Relaxed structures: MgScNiCu

Films of MgScNiCu with (110) faces were cut to different thicknesses. Each has the bulk's composition, and bare surfaces. The in-plane lattice was held at the bulk's, and all atoms relaxed.

The (110) surface of MgScNiCu (F-43m), 4.4 Å film, relaxed in r2SCAN:
8
Lattice="6.2573 0 0 0 4.4246 0 0 0 15.1995" pbc="T T F"
Sc 3.15 2.212 6.408
Mg 6.221 2.212 6.39
Cu 1.474 0 6.708
Ni 4.799 0 6.911
Ni 1.671 2.212 8.288
Cu 4.602 2.212 8.491
Sc 0.021 0 8.792
Mg 3.092 0 8.81

The (110) surface of MgScNiCu (F-43m), 4.4 Å film, relaxed in PBEsol:
8
Lattice="6.2209 0 0 0 4.3989 0 0 0 15.1995" pbc="T T F"
Sc 3.135 2.199 6.42
Mg 6.184 2.199 6.36
Cu 1.492 0 6.72
Ni 4.741 0 6.918
Ni 1.63 2.199 8.282
Cu 4.603 2.199 8.48
Sc 0.025 0 8.78
Mg 3.073 0 8.84

The (110) surface of MgScNiCu (F-43m), 4.4 Å film, relaxed in r2SCAN+rVV10:
8
Lattice="6.2357 0 0 0 4.4093 0 0 0 15.1995" pbc="T T F"
Sc 3.139 2.205 6.39
Mg 6.2 2.205 6.376
Cu 1.47 0 6.72
Ni 4.78 0 6.918
Ni 1.662 2.205 8.281
Cu 4.588 2.205 8.48
Sc 0.022 0 8.809
Mg 3.083 0 8.823

The (110) surface of MgScNiCu (F-43m), 6.6 Å film, relaxed in r2SCAN:
12
Lattice="6.2573 0 0 0 4.4246 0 0 0 17.399" pbc="T T F"
Mg 6.239 2.212 6.419
Sc 3.147 2.212 6.516
Cu 1.524 0 6.619
Ni 4.739 0 6.707
Mg 3.117 0 8.7
Sc 6.239 0 8.7
Ni 1.614 2.212 8.7
Cu 4.664 2.212 8.7
Ni 4.739 0 10.692
Cu 1.524 0 10.78
Sc 3.147 2.212 10.883
Mg 6.239 2.212 10.98

The (110) surface of MgScNiCu (F-43m), 6.6 Å film, relaxed in PBEsol:
12
Lattice="6.2209 0 0 0 4.3989 0 0 0 17.399" pbc="T T F"
Mg 6.203 2.199 6.424
Sc 3.13 2.199 6.529
Cu 1.523 0 6.625
Ni 4.7 0 6.721
Mg 3.096 0 8.7
Sc 6.207 0 8.7
Ni 1.606 2.199 8.7
Cu 4.637 2.199 8.7
Ni 4.7 0 10.678
Cu 1.523 0 10.774
Sc 3.13 2.199 10.871
Mg 6.203 2.199 10.975

The (110) surface of MgScNiCu (F-43m), 6.6 Å film, relaxed in r2SCAN+rVV10:
12
Lattice="6.2357 0 0 0 4.4093 0 0 0 17.399" pbc="T T F"
Mg 6.218 2.205 6.404
Sc 3.137 2.205 6.512
Cu 1.517 0 6.625
Ni 4.723 0 6.709
Mg 3.106 0 8.7
Sc 6.218 0 8.7
Ni 1.599 2.205 8.7
Cu 4.653 2.205 8.7
Ni 4.723 0 10.69
Cu 1.517 0 10.774
Sc 3.137 2.205 10.887
Mg 6.218 2.205 10.995

The (110) surface of MgScNiCu (F-43m), 8.8 Å film, relaxed in r2SCAN:
16
Lattice="6.2573 0 0 0 4.4246 0 0 0 19.5986" pbc="T T F"
Mg 6.225 2.212 6.003
Sc 3.152 2.212 6.466
Cu 1.275 0 6.726
Ni 4.971 0 6.824
Ni 1.329 2.212 8.294
Cu 4.967 2.212 8.354
Mg 3.115 0 8.595
Sc 6.253 0 9.081
Sc 3.124 2.212 10.517
Mg 6.243 2.212 11.004
Cu 1.838 0 11.245
Ni 4.458 0 11.304
Ni 1.843 2.212 12.774
Cu 4.404 2.212 12.873
Sc 0.023 0 13.132
Mg 3.096 0 13.595

The (110) surface of MgScNiCu (F-43m), 8.8 Å film, relaxed in PBEsol:
16
Lattice="6.2209 0 0 0 4.3989 0 0 0 19.5986" pbc="T T F"
Mg 6.188 2.199 6.01
Sc 3.13 2.199 6.49
Cu 1.278 0 6.745
Ni 4.932 0 6.844
Ni 1.326 2.199 8.305
Cu 4.934 2.199 8.361
Mg 3.097 0 8.618
Sc 6.219 0 9.079
Sc 3.109 2.199 10.52
Mg 6.207 2.199 10.981
Cu 1.824 0 11.238
Ni 4.436 0 11.294
Ni 1.822 2.199 12.755
Cu 4.389 2.199 12.854
Sc 0.019 0 13.108
Mg 3.077 0 13.588

The (110) surface of MgScNiCu (F-43m), 8.8 Å film, relaxed in r2SCAN+rVV10:
16
Lattice="6.2357 0 0 0 4.4093 0 0 0 19.5986" pbc="T T F"
Mg 6.204 2.205 5.986
Sc 3.141 2.205 6.466
Cu 1.266 0 6.737
Ni 4.958 0 6.831
Ni 1.319 2.205 8.292
Cu 4.955 2.205 8.348
Mg 3.104 0 8.595
Sc 6.231 0 9.095
Sc 3.113 2.205 10.503
Mg 6.222 2.205 11.004
Cu 1.837 0 11.25
Ni 4.437 0 11.307
Ni 1.84 2.205 12.767
Cu 4.384 2.205 12.862
Sc 0.023 0 13.133
Mg 3.086 0 13.613
